Relaxed structures: Rh3Co2Al5

Films of Rh3Co2Al5 with (100) faces were cut to different thicknesses. Each has the bulk's composition, and bare surfaces. Indices refer to the conventional cell of the ordered crystal (C2/m). On the cubic axes of the simpler crystal in which Co and Rh aren't told apart, (100) is of the type {211}. The in-plane lattice was held at the bulk's, and all atoms relaxed.

The (100) surface of Rh3Co2Al5 (C2/m), 6.0 Å film, relaxed in PBE (VASP):
10
Lattice="4.1679 0 0 0 5.117 0 0 0 17.8282" pbc="T T F"
Al 0 5.091 6.544
Rh 0 2.472 6.609
Co 2.084 0.801 7.705
Al 2.084 3.356 7.683
Al 0 1.717 8.914
Rh 0 4.275 8.914
Al 2.084 0.077 10.146
Co 2.084 2.633 10.123
Rh 0 0.962 11.219
Al 0 3.46 11.284

The (100) surface of Rh3Co2Al5 (C2/m), 12.0 Å film, relaxed in PBE (VASP):
20
Lattice="4.1679 0 0 0 5.117 0 0 0 23.8404" pbc="T T F"
Rh 0 2.476 6.615
Al 0 5.094 6.551
Al 2.084 3.348 7.632
Co 2.084 0.805 7.72
Al 0 1.699 8.915
Rh 0 4.247 8.942
Al 2.084 0.028 10.047
Co 2.084 2.568 10.122
Rh 0 0.864 11.329
Al 0 3.381 11.326
Al 2.084 1.769 12.514
Rh 2.084 4.287 12.511
Co 0 2.582 13.718
Al 0 0.005 13.793
Rh 2.084 0.903 14.898
Al 2.084 3.451 14.925
Co 0 4.346 16.12
Al 0 1.803 16.208
Rh 2.084 2.675 17.226
Al 2.084 0.056 17.289

The (100) surface of Rh3Co2Al5 (C2/m), 18.0 Å film, relaxed in PBE (VASP):
30
Lattice="4.1679 0 0 0 5.117 0 0 0 29.8525" pbc="T T F"
Al 0 5.094 6.549
Rh 0 2.475 6.613
Al 2.084 3.347 7.624
Co 2.084 0.802 7.72
Al 0 1.696 8.909
Rh 0 4.246 8.943
Al 2.084 0.022 10.042
Co 2.084 2.561 10.128
Rh 0 0.859 11.336
Al 0 3.373 11.312
Al 2.084 1.756 12.511
Rh 2.084 4.273 12.521
Co 0 2.578 13.732
Al 0 5.106 13.762
Rh 2.084 0.875 14.926
Al 2.084 3.434 14.926
Al 0 1.761 16.091
Co 0 4.289 16.12
Rh 2.084 2.595 17.332
Al 2.084 5.112 17.342
Rh 0 0.891 18.516
Al 0 3.494 18.541
Co 2.084 4.306 19.725
Al 2.084 1.728 19.81
Al 0 0.054 20.944
Rh 0 2.622 20.909
Co 2.084 0.948 22.132
Al 2.084 3.52 22.228
Rh 0 4.392 23.239
Al 0 1.773 23.303
